Computed properties of Rb3AlF6 (I4/m)

The starting structure is a calculated one from the Alexandria database (agm002209875).

How was it computed?
The geometry is from HSE06 (our DFT code, 420 eV cutoff) under symmetry constraints. Single-point runs followed with G0W0@HSE06 (VASP). Values from r2SCAN (our DFT code) follow a separate relaxation.

Computing times, on virtual CPUs of a shared Intel Xeon server
Method | k-points | One run
HSE06 (our DFT code) | 6×6×6 | 64 s on 4 CPUs
HSE06 (VASP) | 3×3×3 | not given
r2SCAN (our DFT code) | 6×6×6 | 64 s on 1 CPU
rSCAN (VASP) | 6×6×6 | not given
rMS-RPBEl (VASP) | 6×6×6 | not given
M06-SX (VASP) | 3×3×3 | not given
G0W0@HSE06 (VASP) | 3×3×3 | not given
evGW@r2SCAN (VASP) | 3×3×3 | not given
RPA@r2SCAN (VASP) | n/a | not given
G0W0+BSE (VASP) | 4×4×4 | not given
One run is the wall time to compute the 10-atom cell from scratch, at fixed geometry with those k-points, plus any analysis of its bands, orbitals and charges, which differs between methods. Semilocal runs correct the energies, forces and stresses of HSE06 (VASP) and M06-SX (VASP) for a coarse k-mesh, and a single run's time leaves them out. The time of a method with +BSE in its name includes its semilocal bands and screening, but not the run whose gap it borrows. The RPA's time for a cell covers about twenty starts of its program, on the primitive cell and several k-meshes, which count as one run.

The G0W0@HSE06 gap is rough, as its basis and k-mesh aren't fully converged.

Where are the atoms?
{"space_group": "I4/m (No. 87)", "abc_angstrom": [6.263, 6.263, 9.041], "angles": [90, 90, 90], "sites": [["F", "4e", 0, 0, 0.298], ["F", "8h", 0.2494, 0.3528, 0], ["Al", "2b", 0, 0, 0.5], ["Rb", "2a", 0, 0, 0], ["Rb", "4d", 0, 0.5, 0.25]]}

What is known of its stability?
At 0 K, PBEsol in our DFT code finds it unstable against strain. The RPA's numerical error is about 5 meV per atom in a crystal with a clear gap and 15 in one without, or at times three times that, so it doesn't resolve smaller differences. In RPA@r2SCAN (VASP), at the HSE06 geometry, this crystal's formation energy from the elements is −3.403 eV/atom.

What does the calculation predict?
Band gap (eV): HSE06 gives 8.38, G0W0@HSE06 gives 10.70, r2SCAN gives 7.25
Formation energy (eV/atom): HSE06 gives −3.267, r2SCAN gives −3.414
Volume per atom (Å³): HSE06 gives 17.73, r2SCAN gives 17.30
Harmonic-mean electron mass (m_e): HSE06 gives 0.498, r2SCAN gives 0.497

In HSE06 the gap is indirect; the conduction edge is mainly Rb s and F s. evGW@r2SCAN tends to overestimate gaps. The self-consistent evGW@r2SCAN in the program VASP gives a band gap of 11.39 eV. Excitons were added by the Bethe-Salpeter equation (G0W0+BSE, in VASP), on PBEsol bands moved rigidly to the gap of G0W0@HSE06. In tests, such excitons' binding energies lay up to 35% above those of published calculations. The ions are held still. In a polar crystal their screening weakens the real binding, at times severalfold if it is well under 1 eV. The equation's k-mesh and limited bands can put its refractive index 5% off, or 10% near the absorption edge. Too narrow a borrowed gap puts the excitons too low by as much, and an index too high. In G0W0+BSE, the lowest direct exciton's binding energy is 1.54 eV and the mean refractive index at 589 nm is 1.41. The binding energy counts from the smallest direct gap, and that exciton is dark or weak.

What has been measured?
A sample of this composition has been made, with a cell that fits Fddd (Morrison et al., 2023).